Relaxed structures: Fe2Co2Ni

Shear strain was applied to Fe2Co2Ni between [110] and [001]. The strain is the decrease of the right angle between them, in hundredths of a radian. Only the atoms relaxed in the strained cells.

Fe2Co2Ni (I4mm), spin-polarized, unstable to distortion according to a learned potential, relaxed in PBEsol (VASP):
{"group": "I4mm", "cell": {"a": 2.808, "c": 13.727}, "sites": [["Co", "2a", 0, 0, 0.4022], ["Co", "2a", 0, 0, 0.9981], ["Fe", "2a", 0, 0, 0.1987], ["Fe", "2a", 0, 0, 0.801], ["Ni", "2a", 0, 0, 0.6001]]}

Fe2Co2Ni (I4mm), +1.2% shear strain between [110] and [001], spin-polarized, relaxed in PBEsol (VASP):
{"group": "Cm", "cell": {"a": 3.971, "b": 3.971, "c": 7.122, "beta": 105.5}, "sites": [["Co", "2a", 0.4023, 0, 0.8043], ["Co", "2a", 0.4978, 0.5, 0.9961], ["Fe", "2a", 0.1985, 0, 0.3974], ["Fe", "2a", 0.3012, 0.5, 0.602], ["Ni", "2a", 0.1002, 0.5, 0.2002]]}

Fe2Co2Ni (I4mm), +2.4% shear strain between [110] and [001], spin-polarized, relaxed in PBEsol (VASP):
{"group": "Cm", "cell": {"a": 3.971, "b": 3.971, "c": 7.1, "beta": 104.86}, "sites": [["Co", "2a", 0.4024, 0, 0.8044], ["Co", "2a", 0.4975, 0.5, 0.9961], ["Fe", "2a", 0.1983, 0, 0.3973], ["Fe", "2a", 0.3014, 0.5, 0.602], ["Ni", "2a", 0.1004, 0.5, 0.2002]]}

Fe2Co2Ni (I4mm), +3.6% shear strain between [110] and [001], spin-polarized, relaxed in PBEsol (VASP):
{"group": "Cm", "cell": {"a": 3.972, "b": 3.971, "c": 7.077, "beta": 104.22}, "sites": [["Co", "2a", 0.4025, 0, 0.8044], ["Co", "2a", 0.4972, 0.5, 0.9961], ["Fe", "2a", 0.1981, 0, 0.3973], ["Fe", "2a", 0.3015, 0.5, 0.6019], ["Ni", "2a", 0.1006, 0.5, 0.2002]]}
